Relaxed structures: TmNiSb

Films of TmNiSb with (110) faces were cut to different thicknesses. Each has the bulk's composition, and bare surfaces. The in-plane lattice was held at the bulk's, and all atoms relaxed.

TmNiSb (F-43m), spin-polarized, relaxed in PBEsol:
{"group": "F-43m", "cell": {"a": 6.256}, "sites": [["Ni", "4c", 0.25, 0.25, 0.25], ["Sb", "4b", 0, 0, 0.5], ["Tm", "4a", 0, 0, 0]]}

TmNiSb (F-43m), spin-polarized, relaxed in r2SCAN:
{"group": "F-43m", "cell": {"a": 6.294}, "sites": [["Ni", "4c", 0.25, 0.25, 0.25], ["Sb", "4b", 0, 0, 0.5], ["Tm", "4a", 0, 0, 0]]}

The (110) surface of TmNiSb (F-43m), 4.4 Å film, spin-polarized, relaxed in PBEsol:
6
Lattice="6.2562 0 0 0 4.4238 0 0 0 15.2119" pbc="T T F"
Tm 3.096 2.212 6.3
Sb 6.156 2.212 6.653
Ni 4.825 0 6.791
Ni 1.697 2.212 8.421
Sb 3.028 0 8.559
Tm 6.224 0 8.912

The (110) surface of TmNiSb (F-43m), 6.6 Å film, spin-polarized, relaxed in PBEsol:
9
Lattice="6.2562 0 0 0 4.4238 0 0 0 17.4238" pbc="T T F"
Tm 3.03 2.212 6.406
Sb 6.131 2.212 6.463
Ni 4.787 0 6.686
Tm 0.095 0 8.712
Sb 3.177 0 8.712
Ni 1.676 2.212 8.712
Ni 4.787 0 10.738
Tm 3.03 2.212 11.018
Sb 6.131 2.212 10.96
